Relaxed structures: PbSi4Ge5

Biaxial strain was applied to PbSi4Ge5 in the (001) plane. Positive strain is tensile. The atoms and the rest of the lattice relaxed, so that the only stress is the imposed one.

PbSi4Ge5 (I-4m2), relaxed in r2SCAN:
{"group": "I-4m2", "cell": {"a": 4.01, "c": 28.693}, "sites": [["Ge", "2c", 0, 0.5, 0.25], ["Ge", "4f", 0, 0.5, 0.0605], ["Ge", "4f", 0, 0.5, 0.6549], ["Pb", "2b", 0, 0, 0.5], ["Si", "4e", 0, 0, 0.1071], ["Si", "4e", 0, 0, 0.2976]]}

PbSi4Ge5 (I-4m2), -2% biaxial strain in the (001) plane, relaxed in r2SCAN:
{"group": "I-4m2", "cell": {"a": 3.93, "c": 29.106}, "sites": [["Ge", "2c", 0, 0.5, 0.25], ["Ge", "4f", 0, 0.5, 0.0605], ["Ge", "4f", 0, 0.5, 0.6549], ["Pb", "2b", 0, 0, 0.5], ["Si", "4e", 0, 0, 0.1071], ["Si", "4e", 0, 0, 0.2976]]}

PbSi4Ge5 (I-4m2), -2% biaxial strain in the (001) plane, relaxed in PBE:
{"group": "I-4m2", "cell": {"a": 3.972, "c": 29.541}, "sites": [["Ge", "2c", 0, 0.5, 0.25], ["Ge", "4f", 0, 0.5, 0.0612], ["Ge", "4f", 0, 0.5, 0.6553], ["Pb", "2b", 0, 0, 0.5], ["Si", "4e", 0, 0, 0.1077], ["Si", "4e", 0, 0, 0.2973]]}

PbSi4Ge5 (I-4m2), -1% biaxial strain in the (001) plane, relaxed in r2SCAN:
{"group": "I-4m2", "cell": {"a": 3.97, "c": 28.897}, "sites": [["Ge", "2c", 0, 0.5, 0.25], ["Ge", "4f", 0, 0.5, 0.0605], ["Ge", "4f", 0, 0.5, 0.6549], ["Pb", "2b", 0, 0, 0.5], ["Si", "4e", 0, 0, 0.1071], ["Si", "4e", 0, 0, 0.2976]]}

PbSi4Ge5 (I-4m2), -1% biaxial strain in the (001) plane, relaxed in PBE:
{"group": "I-4m2", "cell": {"a": 4.013, "c": 29.285}, "sites": [["Ge", "2c", 0, 0.5, 0.25], ["Ge", "4f", 0, 0.5, 0.061], ["Ge", "4f", 0, 0.5, 0.6552], ["Pb", "2b", 0, 0, 0.5], ["Si", "4e", 0, 0, 0.1076], ["Si", "4e", 0, 0, 0.2974]]}

PbSi4Ge5 (I-4m2), +1% biaxial strain in the (001) plane, relaxed in r2SCAN:
{"group": "I-4m2", "cell": {"a": 4.051, "c": 28.478}, "sites": [["Ge", "2c", 0, 0.5, 0.25], ["Ge", "4f", 0, 0.5, 0.0605], ["Ge", "4f", 0, 0.5, 0.6549], ["Pb", "2b", 0, 0, 0.5], ["Si", "4e", 0, 0, 0.1071], ["Si", "4e", 0, 0, 0.2976]]}

PbSi4Ge5 (I-4m2), +1% biaxial strain in the (001) plane, relaxed in PBE:
{"group": "I-4m2", "cell": {"a": 4.094, "c": 28.833}, "sites": [["Ge", "2c", 0, 0.5, 0.25], ["Ge", "4f", 0, 0.5, 0.0609], ["Ge", "4f", 0, 0.5, 0.6552], ["Pb", "2b", 0, 0, 0.5], ["Si", "4e", 0, 0, 0.1076], ["Si", "4e", 0, 0, 0.2974]]}

PbSi4Ge5 (I-4m2), +2% biaxial strain in the (001) plane, relaxed in r2SCAN:
{"group": "I-4m2", "cell": {"a": 4.091, "c": 28.265}, "sites": [["Ge", "2c", 0, 0.5, 0.25], ["Ge", "4f", 0, 0.5, 0.0605], ["Ge", "4f", 0, 0.5, 0.6549], ["Pb", "2b", 0, 0, 0.5], ["Si", "4e", 0, 0, 0.1072], ["Si", "4e", 0, 0, 0.2976]]}

PbSi4Ge5 (I-4m2), +2% biaxial strain in the (001) plane, relaxed in PBE:
{"group": "I-4m2", "cell": {"a": 4.135, "c": 28.613}, "sites": [["Ge", "2c", 0, 0.5, 0.25], ["Ge", "4f", 0, 0.5, 0.0609], ["Ge", "4f", 0, 0.5, 0.6552], ["Pb", "2b", 0, 0, 0.5], ["Si", "4e", 0, 0, 0.1076], ["Si", "4e", 0, 0, 0.2974]]}

PbSi4Ge5 (I-4m2), +2% biaxial strain in the (001) plane, other dimensions held, relaxed in r2SCAN:
{"group": "I-4m2", "cell": {"a": 4.091, "c": 28.686}, "sites": [["Ge", "2c", 0, 0.5, 0.25], ["Ge", "4f", 0, 0.5, 0.0604], ["Ge", "4f", 0, 0.5, 0.6549], ["Pb", "2b", 0, 0, 0.5], ["Si", "4e", 0, 0, 0.1072], ["Si", "4e", 0, 0, 0.2975]]}

PbSi4Ge5 (I-4m2), +2% biaxial strain in the (001) plane, other dimensions held, relaxed in PBE:
{"group": "I-4m2", "cell": {"a": 4.135, "c": 29.055}, "sites": [["Ge", "2c", 0, 0.5, 0.25], ["Ge", "4f", 0, 0.5, 0.061], ["Ge", "4f", 0, 0.5, 0.6553], ["Pb", "2b", 0, 0, 0.5], ["Si", "4e", 0, 0, 0.1076], ["Si", "4e", 0, 0, 0.2974]]}
